Computed properties of NbAlRu (Pmma)

NbAlRu was built from TiAl2 (Cmmm) by making a 2 + 2 superlattice of Al and Ru (100) planes, then replacing Ti by Nb.

r2SCAN: meta-GGA DFT (our DFT code), gave the structure
PBEsol: plane-wave DFT (our DFT code), relaxed for itself
PET-OMAD-S: machine-learned potential, relaxed for itself

Computing times, on virtual CPUs of a shared AMD EPYC server
Method | k-points | One run
r2SCAN (our DFT code) | 8×4×3 | 1.7 min on 2 CPUs
PBEsol (our DFT code) | 8×4×3 | 2.1 min on 1 CPU
r2SCAN+D3(BJ)-ATM (our DFT code) | 8×4×3 | 67 s on 2 CPUs
SCAN+rVV10 (VASP) | 8×4×3 | not given
PET-OMAD-S | n/a | under 1 s on 1 CPU
One run is the wall time to compute the 24-atom cell from scratch, at fixed geometry with those k-points, plus any analysis of its bands, orbitals and charges, which differs between methods.

The density of states is a broadened average over interpolated bands, and can be 20% or more from the value at the Fermi level itself.

data_NbAlRu
_symmetry_space_group_name_H-M 'Pmma'
_symmetry_Int_Tables_number 51
_cell_length_a 12.233
_cell_length_b 3.96
_cell_length_c 7.673
_cell_angle_alpha 90
_cell_angle_beta 90
_cell_angle_gamma 90
loop_
_atom_site_label
_atom_site_fract_x
_atom_site_fract_y
_atom_site_fract_z
Ru1 0.25 0 0.3811
Al1 0.75 0 0.1333
Ru2 0.25 0.5 0.619
Al2 0.25 0.5 0.1535
Ru3 0.0833 0.5 0.3709
Al3 0.5861 0.5 0.1374
Nb1 0.0926 0 0.6087
Nb2 0.0881 0 0.1293

Property | r2SCAN | PBEsol | PET-OMAD-S
Formation energy (eV/atom) | −0.349 | −0.299 | −0.302
Volume per atom (Å³) | 15.49 | 15.26 | 15.29
Bulk modulus (GPa) | 184 | 186 | 176
Density of states within 0.4 eV of E_F (states/eV per atom) | 0.64 | 0.68 | n/a
Shear modulus (GPa) | 77 | 77 | 77
Debye temperature from elasticity (K) | 417 | 417 | 417
Highest phonon at Γ (cm⁻¹) | n/a | 339 | 353

It has no band gap in r2SCAN, and the states at the Fermi level are mainly Nb d and Ru d.

At 0 K, PBEsol finds no imaginary vibration at the zone centre.